Relaxed structures: LaOH

Films of LaOH with (11-20) faces were cut to different thicknesses. Each has the bulk's composition, and bare surfaces. Indices refer to the conventional cell of the ordered crystal (R-3m). The in-plane lattice was held at the bulk's, and all atoms relaxed.

LaOH (R-3m), relaxed in r2SCAN+D4+SOC:
{"group": "R-3m", "cell": {"a": 4.025, "c": 19.964}, "sites": [["H", "6c", 0, 0, 0.3701], ["La", "6c", 0, 0, 0.243], ["O", "6c", 0, 0, 0.1207]]}

The (11-20) surface of LaOH (R-3m), 4.0 Å film, relaxed in HSE06:
12
Lattice="7.0606 0.0072 0 -2.3073 6.5884 0 0 0 15.0017" pbc="T T F"
H 6.014 0.776 6.481
H -1.261 5.82 6.481
O 3.54 2.526 6.589
O 1.214 4.07 6.589
La 1.316 1.765 6.743
La 3.437 4.831 6.743
La 4.591 1.536 8.259
La 0.163 5.059 8.259
O 2.367 0.776 8.413
O 2.386 5.82 8.413
H -0.107 2.525 8.52
H 4.861 4.07 8.52

The (11-20) surface of LaOH (R-3m), 4.0 Å film, relaxed in PBEsol:
12
Lattice="6.9929 0 0 -2.2919 6.5443 0 0 0 15.0017" pbc="T T F"
H 5.955 0.757 6.511
H -1.254 5.787 6.511
O 3.511 2.5 6.588
O 1.19 4.044 6.588
La 1.298 1.746 6.73
La 3.403 4.799 6.73
La 4.549 1.527 8.272
La 0.152 5.018 8.272
O 2.336 0.772 8.414
O 2.365 5.772 8.414
H -0.108 2.515 8.491
H 4.809 4.029 8.491

The (11-20) surface of LaOH (R-3m), 4.0 Å film, relaxed in r2SCAN:
12
Lattice="7.0729 0.0059 0 -2.3126 6.6034 0 0 0 15.0017" pbc="T T F"
H 6.017 0.781 6.481
H -1.257 5.828 6.481
O 3.548 2.531 6.586
O 1.212 4.079 6.586
La 1.316 1.765 6.732
La 3.445 4.844 6.732
La 4.601 1.542 8.27
La 0.159 5.067 8.27
O 2.369 0.777 8.416
O 2.392 5.832 8.416
H -0.101 2.526 8.521
H 4.861 4.083 8.521

The (11-20) surface of LaOH (R-3m), 4.0 Å film, relaxed in r2SCAN+D4+SOC:
12
Lattice="7.0492 0.006 0 -2.3047 6.5808 0 0 0 15.0017" pbc="T T F"
H 5.996 0.781 6.483
H -1.252 5.806 6.483
O 3.539 2.519 6.583
O 1.205 4.068 6.583
La 1.309 1.757 6.727
La 3.435 4.829 6.727
La 4.588 1.539 8.274
La 0.157 5.048 8.274
O 2.358 0.777 8.419
O 2.387 5.81 8.419
H -0.1 2.516 8.519
H 4.844 4.071 8.519

The (11-20) surface of LaOH (R-3m), 6.0 Å film, relaxed in HSE06:
18
Lattice="7.0606 0.0072 0 -2.3073 6.5884 0 0 0 17.0033" pbc="T T F"
H 6.043 0.817 6.428
H -1.29 5.779 6.428
La 1.362 1.767 6.611
O 3.542 2.564 6.644
O 1.211 4.032 6.644
La 3.391 4.829 6.611
O 2.245 0.808 8.502
La 4.603 1.618 8.502
H -0.009 2.408 8.502
H 4.762 4.187 8.502
La 0.151 4.978 8.502
O 2.508 5.788 8.502
La 1.362 1.767 10.393
O 3.542 2.564 10.359
O 1.211 4.032 10.359
La 3.391 4.829 10.393
H 6.043 0.817 10.576
H -1.29 5.779 10.576

The (11-20) surface of LaOH (R-3m), 6.0 Å film, relaxed in PBEsol:
18
Lattice="6.9929 0 0 -2.2919 6.5443 0 0 0 17.0033" pbc="T T F"
H 5.99 0.795 6.482
H -1.289 5.749 6.482
La 1.346 1.745 6.615
O 3.516 2.542 6.644
O 1.185 4.003 6.644
La 3.355 4.799 6.615
O 2.227 0.805 8.502
La 4.568 1.605 8.502
H 0.005 2.399 8.502
H 4.696 4.145 8.502
La 0.133 4.939 8.502
O 2.474 5.739 8.502
La 1.346 1.745 10.389
O 3.516 2.542 10.359
O 1.185 4.003 10.359
La 3.355 4.799 10.389
H 5.99 0.795 10.521
H -1.289 5.749 10.521

The (11-20) surface of LaOH (R-3m), 6.0 Å film, relaxed in r2SCAN:
18
Lattice="7.0729 0.0059 0 -2.3126 6.6034 0 0 0 17.0033" pbc="T T F"
H 6.049 0.817 6.43
H -1.289 5.792 6.43
La 1.362 1.766 6.601
O 3.549 2.569 6.637
O 1.211 4.04 6.637
La 3.398 4.843 6.601
O 2.249 0.81 8.502
La 4.617 1.621 8.502
H -0.006 2.413 8.502
H 4.766 4.196 8.502
La 0.143 4.988 8.502
O 2.511 5.8 8.502
La 1.362 1.766 10.402
O 3.549 2.569 10.367
O 1.211 4.04 10.367
La 3.398 4.843 10.402
H 6.049 0.817 10.574
H -1.289 5.792 10.574

The (11-20) surface of LaOH (R-3m), 6.0 Å film, relaxed in r2SCAN+D4+SOC:
18
Lattice="7.0492 0.006 0 -2.3047 6.5808 0 0 0 17.0033" pbc="T T F"
H 6.029 0.816 6.433
H -1.285 5.771 6.433
La 1.355 1.758 6.6
O 3.54 2.558 6.635
O 1.204 4.029 6.635
La 3.39 4.829 6.6
O 2.241 0.808 8.502
La 4.605 1.617 8.502
H -0.007 2.403 8.502
H 4.752 4.184 8.502
La 0.139 4.969 8.502
O 2.504 5.779 8.502
La 1.355 1.758 10.403
O 3.54 2.558 10.369
O 1.204 4.029 10.369
La 3.39 4.829 10.403
H 6.029 0.816 10.57
H -1.285 5.771 10.57

The (11-20) surface of LaOH (R-3m), 8.0 Å film, relaxed in HSE06:
24
Lattice="7.0606 0.0072 0 -2.3073 6.5884 0 0 0 19.005" pbc="T T F"
H 6.025 0.794 6.431
H -1.271 5.802 6.431
O 3.525 2.544 6.621
O 1.228 4.052 6.621
La 1.338 1.761 6.651
La 3.415 4.834 6.651
La 4.588 1.597 8.405
La 0.165 4.998 8.405
O 2.247 0.806 8.514
H -0.067 2.436 8.468
H 4.821 4.16 8.468
O 2.506 5.789 8.514
H 5.974 0.866 10.537
O 3.66 2.495 10.491
O 1.093 4.1 10.491
H -1.221 5.73 10.537
La 1.319 1.704 10.6
La 3.434 4.892 10.6
O 2.381 0.757 12.384
La 4.569 1.54 12.354
La 0.185 5.056 12.354
O 2.372 5.838 12.384
H -0.118 2.508 12.574
H 4.871 4.088 12.574

The (11-20) surface of LaOH (R-3m), 8.0 Å film, relaxed in PBEsol:
24
Lattice="6.9929 0 0 -2.2919 6.5443 0 0 0 19.005" pbc="T T F"
H 5.973 0.776 6.483
H -1.272 5.768 6.483
O 3.499 2.523 6.629
O 1.202 4.022 6.629
La 1.321 1.742 6.656
La 3.38 4.802 6.656
La 4.55 1.584 8.42
La 0.151 4.961 8.42
O 2.223 0.801 8.518
H -0.056 2.424 8.479
H 4.757 4.12 8.479
O 2.478 5.743 8.518
H 5.903 0.848 10.526
O 3.624 2.471 10.487
O 1.077 4.074 10.487
H -1.202 5.696 10.526
La 1.297 1.688 10.585
La 3.404 4.856 10.585
La 4.526 1.53 12.349
La 0.175 5.014 12.349
O 2.348 0.749 12.377
O 2.353 5.795 12.377
H -0.126 2.496 12.522
H 4.827 4.048 12.522

The (11-20) surface of LaOH (R-3m), 8.0 Å film, relaxed in r2SCAN:
24
Lattice="7.0729 0.0059 0 -2.3126 6.6034 0 0 0 19.005" pbc="T T F"
H 6.031 0.796 6.427
H -1.271 5.813 6.427
La 1.338 1.762 6.637
O 3.533 2.549 6.61
O 1.227 4.06 6.61
La 3.422 4.847 6.637
La 4.601 1.602 8.405
La 0.16 5.008 8.405
O 2.25 0.808 8.511
H -0.062 2.44 8.466
H 4.822 4.169 8.466
O 2.51 5.801 8.511
H 5.979 0.867 10.539
O 3.666 2.5 10.494
O 1.094 4.11 10.494
H -1.218 5.742 10.539
La 1.316 1.706 10.6
La 3.444 4.903 10.6
O 2.383 0.758 12.395
La 4.578 1.546 12.368
La 0.182 5.064 12.368
O 2.377 5.851 12.395
H -0.115 2.512 12.578
H 4.875 4.098 12.578

The (11-20) surface of LaOH (R-3m), 8.0 Å film, relaxed in r2SCAN+D4+SOC:
24
Lattice="7.0492 0.006 0 -2.3047 6.5808 0 0 0 19.005" pbc="T T F"
H 6.012 0.795 6.433
H -1.267 5.792 6.433
La 1.331 1.754 6.638
O 3.524 2.539 6.611
O 1.221 4.048 6.611
La 3.414 4.833 6.638
La 4.589 1.598 8.409
La 0.155 4.989 8.409
O 2.242 0.806 8.513
H -0.063 2.43 8.468
H 4.807 4.157 8.468
O 2.502 5.781 8.513
H 5.96 0.867 10.537
O 3.655 2.49 10.492
O 1.09 4.096 10.492
H -1.215 5.72 10.537
La 1.308 1.699 10.596
La 3.437 4.888 10.596
O 2.373 0.758 12.394
La 4.566 1.543 12.367
La 0.179 5.044 12.367
O 2.372 5.829 12.394
H -0.115 2.502 12.572
H 4.86 4.085 12.572

The (11-20) surface of LaOH (R-3m), 10.0 Å film, relaxed in HSE06:
30
Lattice="7.0606 0.0072 0 -2.3073 6.5884 0 0 0 21.0067" pbc="T T F"
H 6.031 0.804 6.431
H -1.278 5.792 6.431
La 1.352 1.762 6.624
O 3.534 2.556 6.62
O 1.219 4.04 6.62
La 3.401 4.834 6.624
La 4.597 1.609 8.435
La 0.157 4.987 8.435
O 2.266 0.808 8.494
H -0.04 2.432 8.46
H 4.793 4.163 8.46
O 2.487 5.788 8.494
H 6.012 0.874 10.503
La 1.344 1.712 10.503
O 3.648 2.51 10.503
O 1.105 4.085 10.503
La 3.409 4.883 10.503
H -1.259 5.722 10.503
O 2.266 0.808 12.513
H -0.04 2.432 12.547
H 4.793 4.163 12.547
O 2.487 5.788 12.513
La 4.597 1.609 12.572
La 0.157 4.987 12.572
La 1.352 1.762 14.383
O 3.534 2.556 14.386
O 1.219 4.04 14.386
La 3.401 4.834 14.383
H 6.031 0.804 14.575
H -1.278 5.792 14.575

The (11-20) surface of LaOH (R-3m), 10.0 Å film, relaxed in PBEsol:
30
Lattice="6.9929 0 0 -2.2919 6.5443 0 0 0 21.0067" pbc="T T F"
H 5.979 0.785 6.49
H -1.278 5.76 6.49
La 1.334 1.741 6.637
O 3.508 2.534 6.633
O 1.193 4.01 6.633
La 3.367 4.803 6.637
O 2.243 0.802 8.504
La 4.559 1.596 8.45
H -0.031 2.419 8.473
H 4.732 4.125 8.473
La 0.142 4.948 8.45
O 2.458 5.743 8.504
H 5.947 0.856 10.503
La 1.324 1.697 10.503
O 3.618 2.488 10.503
O 1.083 4.056 10.503
La 3.377 4.847 10.503
H -1.246 5.688 10.503
O 2.243 0.802 12.502
H -0.031 2.419 12.533
H 4.732 4.125 12.533
O 2.458 5.743 12.502
La 4.559 1.596 12.556
La 0.142 4.948 12.556
La 1.334 1.741 14.37
O 3.508 2.534 14.373
O 1.193 4.01 14.373
La 3.367 4.803 14.37
H 5.979 0.785 14.516
H -1.278 5.76 14.516

The (11-20) surface of LaOH (R-3m), 10.0 Å film, relaxed in r2SCAN:
30
Lattice="7.0729 0.0059 0 -2.3126 6.6034 0 0 0 21.0067" pbc="T T F"
H 6.037 0.805 6.424
H -1.277 5.804 6.424
La 1.351 1.762 6.607
O 3.542 2.561 6.606
O 1.219 4.048 6.606
La 3.409 4.847 6.607
La 4.609 1.613 8.43
La 0.151 4.996 8.43
O 2.269 0.809 8.487
H -0.036 2.437 8.453
H 4.797 4.172 8.453
O 2.491 5.8 8.487
H 6.017 0.872 10.503
La 1.342 1.714 10.503
O 3.655 2.514 10.503
O 1.106 4.096 10.503
La 3.418 4.895 10.503
H -1.257 5.737 10.503
O 2.269 0.809 12.52
O 2.491 5.8 12.52
La 4.609 1.613 12.577
H -0.036 2.437 12.553
H 4.797 4.172 12.553
La 0.151 4.996 12.577
La 1.351 1.762 14.4
O 3.542 2.561 14.401
O 1.219 4.048 14.401
La 3.409 4.847 14.4
H 6.037 0.805 14.582
H -1.277 5.804 14.582

The (11-20) surface of LaOH (R-3m), 10.0 Å film, relaxed in r2SCAN+D4+SOC:
30
Lattice="7.0492 0.006 0 -2.3047 6.5808 0 0 0 21.0067" pbc="T T F"
H 6.018 0.804 6.434
H -1.274 5.783 6.434
La 1.344 1.754 6.611
O 3.532 2.55 6.61
O 1.212 4.037 6.61
La 3.4 4.833 6.611
La 4.598 1.609 8.436
La 0.147 4.978 8.436
O 2.262 0.807 8.492
H -0.038 2.427 8.458
H 4.783 4.16 8.458
O 2.483 5.78 8.492
H 6 0.871 10.503
La 1.333 1.706 10.503
O 3.644 2.505 10.503
O 1.101 4.082 10.503
La 3.412 4.881 10.503
H -1.255 5.716 10.503
O 2.262 0.807 12.515
H -0.038 2.427 12.548
H 4.783 4.16 12.548
O 2.483 5.78 12.515
La 4.598 1.609 12.571
La 0.147 4.978 12.571
La 1.344 1.754 14.396
O 3.532 2.55 14.397
O 1.212 4.037 14.397
La 3.4 4.833 14.396
H 6.018 0.804 14.573
H -1.274 5.783 14.573
